Relaxed structures: WCSe

Biaxial strain was applied to a sheet of WCSe in its plane. Positive strain is tensile. Only the atoms relaxed in the strained cells.

A sheet of WCSe, relaxed in PBEsol (GPAW):
6
Lattice="3.1651 0 0 0 4.5088 0 0 0 17.0415" pbc="T T F"
Se 0 0.871 6.508
C 0 3.57 7.346
W 1.583 2.322 7.904
W 0 0.068 9.137
C 1.583 1.316 9.696
Se 1.583 3.125 10.533

A sheet of WCSe, +0.75% biaxial strain in its plane, relaxed in PBEsol (GPAW):
6
Lattice="3.1894 0 0 0 4.5431 0 0 0 17.0415" pbc="T T F"
Se 0 0.879 6.521
C 0 3.594 7.366
W 1.595 2.341 7.9
W 0 0.069 9.141
C 1.595 1.323 9.675
Se 1.595 3.151 10.521

A sheet of WCSe, +1.5% biaxial strain in its plane, relaxed in PBEsol (GPAW):
6
Lattice="3.2132 0 0 0 4.5769 0 0 0 17.0415" pbc="T T F"
Se 0 0.89 6.527
C 0 3.618 7.396
W 1.607 2.357 7.889
W 0 0.068 9.153
C 1.607 1.33 9.646
Se 1.607 3.179 10.515

A sheet of WCSe, +3% biaxial strain in its plane, relaxed in PBEsol (GPAW):
6
Lattice="3.2607 0 0 0 4.6445 0 0 0 17.0415" pbc="T T F"
Se 0 0.927 6.528
C 0 3.652 7.477
W 1.63 2.388 7.859
W 0 0.066 9.182
C 1.63 1.33 9.564
Se 1.63 3.249 10.513
